Crystal record: CuBi2ScSe5 (P3m1)

This crystal was modelled from CuBi2InSe5 (P3m1; itself made from Pb2Bi2S3Te2 by substitution) by replacing In by Sc.

PBE+D3(BJ): plane-wave DFT (GPAW), gave the structure

Computing times, on virtual CPUs of a shared server
Method | k-points | One run
PBE+D3(BJ) (GPAW) | 9×9×2 | 3.4 min on 2 CPUs
One run is the wall time to compute the 9-atom cell from scratch, at fixed geometry with those k-points, plus any analysis of its bands, orbitals and charges, which differs between methods.

A machine-learned potential finds that this structure, once disturbed, distorts and gains at least 33 meV per atom.

data_CuBi2ScSe5
_symmetry_space_group_name_H-M 'P3m1'
_symmetry_Int_Tables_number 156
_cell_length_a 4.042
_cell_length_b 4.042
_cell_length_c 15.793
_cell_angle_alpha 90
_cell_angle_beta 90
_cell_angle_gamma 120
loop_
_atom_site_label
_atom_site_fract_x
_atom_site_fract_y
_atom_site_fract_z
Cu1 0.3333 0.6667 0.6563
Se1 0.3333 0.6667 0.3043
Se2 0.6667 0.3333 0.6758
Se3 0 0 0.4873
Se4 0.3333 0.6667 0.9117
Se5 0.6667 0.3333 0.0735
Sc1 0.6667 0.3333 0.4079
Bi1 0 0 0.1744
Bi2 0 0 0.8087

Sc has 6 Se at 2.65 to 2.85 Å.

Formation energy (eV/atom): PBE+D3(BJ) gives −0.645
Volume per atom (Å³): PBE+D3(BJ) gives 24.82

It has no band gap in PBE+D3(BJ).